Crystal record: YCrCo4 (Immm)

The starting structure is that of LaCo5 (Imm2), with the Co on one of its sites replaced by Cr, and La replaced by Y.

VASP relaxed the atoms and the lattice in PBE, with PBE PAW potentials (Cr_pv, Co, Y_sv), a 520 eV cutoff, Gaussian smearing of 0.1 eV and 6×6×6 k-points along the computed cell's own vectors. The spins are collinear and spin–orbit coupling is left out, so no moment has an orbital part. An atom's moment is the part within a sphere round it, so the atoms' moments needn't add up to the cell's. In a test, such moments on V to Ni lay typically 0.2 to 0.4 μB from measured ordered moments. In a test, a search of spin orders like the one below ended with antiparallel spins for three in four known antiferromagnets, and with parallel ones for seven in eight ferromagnets.

Computing times, on virtual CPUs of a shared server
Method | k-points | Work | Runs | Total CPU time
PBE (VASP) | 6×6×6 | 1 cell of 12 atoms, relaxed | 9 | 5.8 h
A total includes any relaxation, mostly from another method's geometry, and further runs for band edges, spin states, other properties or references, whose cells and meshes can differ.

The PBE formation energy is against the pure elements, each relaxed by the same method, and has no fitted corrections. In a test on known compounds, such values lay typically 0.05 eV per atom from measured enthalpies, and over 0.18 in one case of ten. It doesn't show whether the crystal is stable against other compounds.

Net spin moment of the 12-atom cell: PBE gives 12.61 μB
Formation energy: PBE gives 0.019 eV/atom
Volume: PBE gives 13.95 Å³ per atom

In PBE the state given has parallel spins, and no gap or one of under 0.1 eV. Its spins started with sizes of 3 μB on Cr and 2.5 μB on Co. The crystal was first relaxed from a start with parallel spins, and two other patterns of signs were then tried at that geometry. The first state is the one given. The nearest other had antiparallel spins that don't cancel, with a net moment of 8.42 μB for this cell, and lay 7 meV per atom of Co or Cr above it. So small a difference leaves the true order open. The relaxation kept the symmetry of the atoms and their starting spins. Any distortions of under 0.02 Å were then averaged out. The crystal started in the space group Imm2 and ended in Immm.

The crystal is orthorhombic, Immm (No. 71), with a = 5.005 Å, b = 7.753 Å, c = 8.628 Å. These and the sites are of the conventional cell, and the computed one has 12 atoms.

Element | Site | Position | Spin moment in PBE (μB)
Cr | 4j | 1/2, 0, 0.1620 | 1.63
Co | 4i | 0, 0, 0.3330 | 1.55
Co | 4h | 0, 0.2480, 1/2 | 1.13
Co | 8k | 1/4, 1/4, 1/4 | 1.12
Y | 2a | 0, 0, 0 | −0.14
Y | 2d | 0, 1/2, 0 | −0.19